Relaxed structures: C8H7BrO2Ru

In C8H7BrO2Ru, every Br atom was replaced by Cl or I. Each began in the structure of C8H7BrO2Ru, and the atoms and the lattice relaxed within its symmetry.

C8H7BrO2Ru (P-1), relaxed in r2SCAN+D3(BJ):
{"group": "P-1", "cell": {"a": 6.74, "b": 7.477, "c": 9.596, "alpha": 91.91, "beta": 94.76, "gamma": 110.55}, "sites": [["Br", "2i", 0.2472, 0.3839, 0.7155], ["C", "2i", 0.145, 0.1343, 0.3231], ["C", "2i", 0.1691, 0.0662, 0.1874], ["C", "2i", 0.1755, 0.3326, 0.3193], ["C", "2i", 0.2104, 0.2234, 0.0986], ["C", "2i", 0.2127, 0.3864, 0.179], ["C", "2i", 0.2456, 0.5774, 0.1253], ["C", "2i", 0.3669, 0.8363, 0.8223], ["C", "2i", 0.3996, 0.7658, 0.5552], ["H", "2i", 0.0942, 0.6013, 0.1204], ["H", "2i", 0.1125, 0.0499, 0.413], ["H", "2i", 0.1515, 0.9213, 0.1564], ["H", "2i", 0.1656, 0.4233, 0.406], ["H", "2i", 0.2351, 0.2203, 0.9889], ["H", "2i", 0.2981, 0.5829, 0.0208], ["H", "2i", 0.362, 0.6915, 0.1941], ["O", "2i", 0.2904, 0.9206, 0.8883], ["O", "2i", 0.3246, 0.7988, 0.4519], ["Ru", "2i", 0.4761, 0.2773, 0.2748]]}

C8H7ClO2Ru (P-1), relaxed in rVV10:
{"group": "P-1", "cell": {"a": 6.759, "b": 7.571, "c": 9.395, "alpha": 91.11, "beta": 93.53, "gamma": 113.86}, "sites": [["C", "2i", 0.1448, 0.1142, 0.3293], ["C", "2i", 0.1682, 0.0567, 0.1875], ["C", "2i", 0.1765, 0.3137, 0.3307], ["C", "2i", 0.2117, 0.2211, 0.1003], ["C", "2i", 0.214, 0.3782, 0.1876], ["C", "2i", 0.248, 0.5728, 0.1362], ["C", "2i", 0.3601, 0.8364, 0.8247], ["C", "2i", 0.3861, 0.7589, 0.5498], ["Cl", "2i", 0.2451, 0.3852, 0.7257], ["H", "2i", 0.0993, 0.5967, 0.1481], ["H", "2i", 0.1102, 0.0214, 0.4191], ["H", "2i", 0.1486, 0.9132, 0.1519], ["H", "2i", 0.1677, 0.397, 0.4235], ["H", "2i", 0.235, 0.2264, 0.9867], ["H", "2i", 0.2836, 0.581, 0.0237], ["H", "2i", 0.3819, 0.688, 0.1991], ["O", "2i", 0.2891, 0.9255, 0.8903], ["O", "2i", 0.3121, 0.7905, 0.4436], ["Ru", "2i", 0.4868, 0.2787, 0.276]]}

C8H7ClO2Ru (P-1), relaxed in r2SCAN+rVV10:
{"group": "P-1", "cell": {"a": 6.699, "b": 7.527, "c": 9.387, "alpha": 91.29, "beta": 94.11, "gamma": 113.8}, "sites": [["C", "2i", 0.1454, 0.1165, 0.3269], ["C", "2i", 0.1691, 0.057, 0.1863], ["C", "2i", 0.1776, 0.3162, 0.3274], ["C", "2i", 0.2129, 0.2204, 0.0988], ["C", "2i", 0.2158, 0.3786, 0.185], ["C", "2i", 0.2511, 0.5726, 0.1331], ["C", "2i", 0.362, 0.836, 0.8229], ["C", "2i", 0.3896, 0.7603, 0.5507], ["Cl", "2i", 0.2465, 0.3895, 0.7233], ["H", "2i", 0.1002, 0.5948, 0.1403], ["H", "2i", 0.1113, 0.025, 0.4166], ["H", "2i", 0.1497, 0.9129, 0.1517], ["H", "2i", 0.1692, 0.4014, 0.419], ["H", "2i", 0.237, 0.2244, 0.9861], ["H", "2i", 0.2915, 0.5804, 0.0224], ["H", "2i", 0.3823, 0.6884, 0.1986], ["O", "2i", 0.2911, 0.9241, 0.8885], ["O", "2i", 0.3163, 0.7924, 0.4449], ["Ru", "2i", 0.485, 0.2785, 0.276]]}

C8H7IO2Ru (P-1), relaxed in r2SCAN+D3(BJ):
{"group": "P-1", "cell": {"a": 6.88, "b": 7.402, "c": 9.949, "alpha": 92.93, "beta": 96.02, "gamma": 107.93}, "sites": [["C", "2i", 0.1512, 0.1467, 0.3153], ["C", "2i", 0.1706, 0.0709, 0.1846], ["C", "2i", 0.1829, 0.3454, 0.3108], ["C", "2i", 0.2093, 0.2241, 0.0981], ["C", "2i", 0.2158, 0.3925, 0.175], ["C", "2i", 0.2452, 0.5816, 0.1222], ["C", "2i", 0.3707, 0.8357, 0.8272], ["C", "2i", 0.4021, 0.7744, 0.5672], ["H", "2i", 0.0945, 0.6024, 0.1022], ["H", "2i", 0.122, 0.0676, 0.4031], ["H", "2i", 0.1515, 0.9239, 0.1549], ["H", "2i", 0.1768, 0.4421, 0.3936], ["H", "2i", 0.2306, 0.2145, 0.9924], ["H", "2i", 0.3133, 0.5886, 0.0278], ["H", "2i", 0.3422, 0.6966, 0.1954], ["I", "2i", 0.2431, 0.3734, 0.7077], ["O", "2i", 0.2866, 0.9121, 0.8927], ["O", "2i", 0.3246, 0.8076, 0.4678], ["Ru", "2i", 0.4711, 0.2735, 0.2698]]}

C8H7IO2Ru (P-1), relaxed in rVV10:
{"group": "P-1", "cell": {"a": 6.878, "b": 7.376, "c": 9.901, "alpha": 92.84, "beta": 95.96, "gamma": 107.54}, "sites": [["C", "2i", 0.1487, 0.1455, 0.3174], ["C", "2i", 0.1688, 0.0696, 0.1854], ["C", "2i", 0.1798, 0.3457, 0.3129], ["C", "2i", 0.2078, 0.2244, 0.0982], ["C", "2i", 0.2134, 0.394, 0.1759], ["C", "2i", 0.2423, 0.5847, 0.1224], ["C", "2i", 0.3665, 0.8372, 0.8278], ["C", "2i", 0.3967, 0.7744, 0.5628], ["H", "2i", 0.0912, 0.6082, 0.1047], ["H", "2i", 0.1191, 0.0655, 0.4062], ["H", "2i", 0.1499, 0.9215, 0.1552], ["H", "2i", 0.1724, 0.4425, 0.3968], ["H", "2i", 0.2292, 0.2151, 0.9911], ["H", "2i", 0.3078, 0.5909, 0.0257], ["H", "2i", 0.3425, 0.7001, 0.1955], ["I", "2i", 0.2406, 0.366, 0.7072], ["O", "2i", 0.2824, 0.915, 0.8949], ["O", "2i", 0.3177, 0.8082, 0.462], ["Ru", "2i", 0.4736, 0.2738, 0.2718]]}

C8H7IO2Ru (P-1), relaxed in r2SCAN+rVV10:
{"group": "P-1", "cell": {"a": 6.826, "b": 7.366, "c": 9.9, "alpha": 92.97, "beta": 95.92, "gamma": 107.84}, "sites": [["C", "2i", 0.1486, 0.1471, 0.3163], ["C", "2i", 0.1685, 0.0704, 0.1851], ["C", "2i", 0.1809, 0.3467, 0.3115], ["C", "2i", 0.2082, 0.2242, 0.098], ["C", "2i", 0.215, 0.3937, 0.1751], ["C", "2i", 0.2462, 0.5838, 0.1217], ["C", "2i", 0.3695, 0.8363, 0.8278], ["C", "2i", 0.4009, 0.7749, 0.5661], ["H", "2i", 0.0944, 0.6046, 0.099], ["H", "2i", 0.1192, 0.0679, 0.4048], ["H", "2i", 0.1491, 0.9225, 0.1554], ["H", "2i", 0.1749, 0.4443, 0.3948], ["H", "2i", 0.2302, 0.2144, 0.9916], ["H", "2i", 0.3185, 0.5909, 0.0281], ["H", "2i", 0.3412, 0.6994, 0.1963], ["I", "2i", 0.2421, 0.3713, 0.707], ["O", "2i", 0.2852, 0.9128, 0.8944], ["O", "2i", 0.3225, 0.8086, 0.4664], ["Ru", "2i", 0.4712, 0.2738, 0.2705]]}
